Orthorhombic Sr2SnAs2 from first principles

Sr2SnAs2 was built from Sr2SnBi2 (Immm) by replacing Bi by As.

The geometry is from r2SCAN (VASP, 450 eV cutoff) under symmetry constraints. Single-point runs followed with RPA@r2SCAN (VASP). Values from PBEsol (VASP) and the machine-learned potential PET-OMAD-S follow a separate relaxation.

Computing times, on virtual CPUs of a shared Intel Xeon server
Method | k-points | One run
r2SCAN (VASP) | 9×9×9 | 3.3 min on 4 CPUs
PBEsol (VASP) | 9×9×9 | 3.7 min on 1 CPU
HSE06 (VASP) | 8×8×8 | 51 min on 16 CPUs
RPA@r2SCAN (VASP) | n/a | 96 min on 16 CPUs
PET-OMAD-S | n/a | under 1 s on 1 CPU
One run is the wall time to compute the 5-atom cell from scratch, at fixed geometry with those k-points, plus any analysis of its bands, orbitals and charges, which differs between methods. HSE06 (VASP) takes its exact exchange from every second k-point along each axis. The RPA's time for a cell covers about twenty starts of its program, on the primitive cell and several k-meshes, which count as one run.

The RPA's numerical error is about 5 meV per atom in a crystal with a clear gap and 15 in one without, or at times three times that, so it doesn't resolve smaller differences. The density of states is a broadened average over interpolated bands, and can be 20% or more from the value at the Fermi level itself.

The crystal is orthorhombic (Immm). Its primitive cell in POSCAR format:
Sr2SnAs2
1.0
-2.2307 3.3634 4.6463
2.2307 -3.3634 4.6463
2.2307 3.3634 -4.6463
Sr Sn As
2 1 2
Direct
0.2864 0.2864 0
0.7136 0.7136 0
0 0.5 0.5
0.3052 0 0.3052
0.6948 0 0.6948

At 0 K, PET-OMAD-S finds no imaginary vibration in a supercell of 40 atoms.

Property | Method and value
Formation energy (eV/atom) | r2SCAN gives −0.946, PBEsol gives −0.855, RPA@r2SCAN gives −0.893, PET-OMAD-S gives −0.871
Volume per atom (Å³) | r2SCAN gives 27.89, PBEsol gives 26.87, PET-OMAD-S gives 26.77
Bulk modulus (GPa) | PET-OMAD-S gives 48
Density of states at E_F (states/eV per atom) | r2SCAN gives 0.32, PBEsol gives 0.40

It has no band gap in r2SCAN, and the states at the Fermi level are mainly As p and Sn p. It has none in HSE06 either.